Relaxed structures: PtSiSe2TeS

Sheets with different numbers of (100) layers were taken from layered PtSiSe2TeS, stacked as in the bulk. Indices refer to the conventional cell of the ordered crystal (Cm). Each sheet stands free in vacuum, and its atoms and in-plane lattice relaxed.

PtSiSe2TeS (Cm), relaxed in PBE+D3(BJ) (VASP):
{"group": "Cm", "cell": {"a": 12.72, "b": 3.627, "c": 6.259, "beta": 119.25}, "sites": [["Pt", "2a", 0.0035, 0, 0.9976], ["S", "2a", 0.1167, 0.5, 0.9371], ["Se", "2a", 0.1282, 0, 0.4603], ["Se", "2a", 0.3775, 0.5, 0.5413], ["Si", "2a", 0.0076, 0.5, 0.5221], ["Te", "2a", 0.3664, 0, 0.0417]]}

A sheet of PtSiSe2TeS (Cm), 1 layer, relaxed in PBE+D3(BJ) (VASP):
6
Lattice="6.2276 0 0 0 3.5863 0 0 0 15.9044" pbc="T T F"
Te 5.146 1.793 6.485
Se 2.089 0 6.599
Pt 0.042 0 8.029
Si 3.03 1.793 8.069
S 1.118 1.793 9.288
Se 4.144 0 9.422

A sheet of PtSiSe2TeS (Cm), 2 layers, relaxed in PBE+D3(BJ) (VASP):
12
Lattice="6.2406 0 0 0 3.6039 0 0 0 21.4457" pbc="T T F"
Te 5.15 1.802 6.46
Se 2.088 0 6.567
Pt 0.033 0 7.997
Si 3.029 1.802 8.027
S 1.107 1.802 9.243
Se 4.146 0 9.384
Te 2.01 0 12.07
Se 5.218 1.802 12.187
Pt 3.15 1.802 13.584
Si 6.137 0 13.663
S 4.222 0 14.858
Se 1.034 1.802 14.993
